Relaxed structures: TiSn2Pt2Se10

Hydrostatic pressure was applied to TiSn2Pt2Se10. The atoms and the lattice relaxed at each pressure.

TiSn2Pt2Se10 (C2/m), relaxed in rev-vdW-DF2 (VASP):
{"group": "C2/m", "cell": {"a": 32.863, "b": 3.77, "c": 5.689, "beta": 90.24}, "sites": [["Pt", "4i", 0.201, 0, 0.9929], ["Se", "4i", 0.0298, 0.5, 0.7357], ["Se", "4i", 0.0638, 0, 0.2684], ["Se", "4i", 0.1392, 0, 0.7273], ["Se", "4i", 0.1726, 0.5, 0.2389], ["Se", "4i", 0.2343, 0.5, 0.7647], ["Sn", "4i", 0.0996, 0.5, 0.9912], ["Ti", "2a", 0, 0, 0]]}

TiSn2Pt2Se10 (C2/m), at 1.5 GPa, relaxed in r2SCAN+D3(BJ) (VASP):
{"group": "C2/m", "cell": {"a": 32.253, "b": 3.721, "c": 5.679, "beta": 90.05}, "sites": [["Pt", "4i", 0.2008, 0, 0.9929], ["Se", "4i", 0.0305, 0.5, 0.7367], ["Se", "4i", 0.0646, 0, 0.2672], ["Se", "4i", 0.1383, 0, 0.7305], ["Se", "4i", 0.1719, 0.5, 0.2381], ["Se", "4i", 0.2344, 0.5, 0.7648], ["Sn", "4i", 0.0998, 0.5, 0.993], ["Ti", "2a", 0, 0, 0]]}

TiSn2Pt2Se10 (C2/m), at 1.5 GPa, relaxed in rev-vdW-DF2 (VASP):
{"group": "C2/m", "cell": {"a": 32.814, "b": 3.756, "c": 5.486, "beta": 90.2}, "sites": [["Pt", "4i", 0.201, 0, 0.9907], ["Se", "4i", 0.0297, 0.5, 0.7288], ["Se", "4i", 0.0639, 0, 0.275], ["Se", "4i", 0.1394, 0, 0.7147], ["Se", "4i", 0.1725, 0.5, 0.2458], ["Se", "4i", 0.2346, 0.5, 0.7549], ["Sn", "4i", 0.0997, 0.5, 0.989], ["Ti", "2a", 0, 0, 0]]}

TiSn2Pt2Se10 (C2/m), at 3 GPa, relaxed in r2SCAN+D3(BJ) (VASP):
{"group": "C2/m", "cell": {"a": 32.178, "b": 3.707, "c": 5.53, "beta": 90.03}, "sites": [["Pt", "4i", 0.2009, 0, 0.9915], ["Se", "4i", 0.0304, 0.5, 0.7315], ["Se", "4i", 0.0647, 0, 0.2723], ["Se", "4i", 0.1383, 0, 0.7223], ["Se", "4i", 0.1719, 0.5, 0.2433], ["Se", "4i", 0.2346, 0.5, 0.7579], ["Sn", "4i", 0.0999, 0.5, 0.9919], ["Ti", "2a", 0, 0, 0]]}

TiSn2Pt2Se10 (C2/m), at 3 GPa, relaxed in rev-vdW-DF2 (VASP):
{"group": "C2/m", "cell": {"a": 32.747, "b": 3.741, "c": 5.356, "beta": 90.2}, "sites": [["Pt", "4i", 0.2011, 0, 0.9893], ["Se", "4i", 0.0297, 0.5, 0.7249], ["Se", "4i", 0.0641, 0, 0.2795], ["Se", "4i", 0.1395, 0, 0.7064], ["Se", "4i", 0.1725, 0.5, 0.2509], ["Se", "4i", 0.2348, 0.5, 0.7481], ["Sn", "4i", 0.0998, 0.5, 0.9879], ["Ti", "2a", 0, 0, 0]]}

TiSn2Pt2Se10 (C2/m), at 6 GPa, relaxed in r2SCAN+D3(BJ) (VASP):
{"group": "C2/m", "cell": {"a": 32.045, "b": 3.683, "c": 5.327, "beta": 90.03}, "sites": [["Pt", "4i", 0.2009, 0, 0.9894], ["Se", "4i", 0.0304, 0.5, 0.7247], ["Se", "4i", 0.0648, 0, 0.2789], ["Se", "4i", 0.1385, 0, 0.7102], ["Se", "4i", 0.1719, 0.5, 0.2507], ["Se", "4i", 0.2348, 0.5, 0.7478], ["Sn", "4i", 0.0999, 0.5, 0.9899], ["Ti", "2a", 0, 0, 0]]}

TiSn2Pt2Se10 (C2/m), at 6 GPa, relaxed in rev-vdW-DF2 (VASP):
{"group": "C2/m", "cell": {"a": 32.596, "b": 3.712, "c": 5.186, "beta": 90.3}, "sites": [["Pt", "4i", 0.2011, 0, 0.9878], ["Se", "4i", 0.0298, 0.5, 0.7206], ["Se", "4i", 0.0642, 0, 0.2862], ["Se", "4i", 0.1395, 0, 0.6961], ["Se", "4i", 0.1725, 0.5, 0.2584], ["Se", "4i", 0.2349, 0.5, 0.7387], ["Sn", "4i", 0.0999, 0.5, 0.9881], ["Ti", "2a", 0, 0, 0]]}
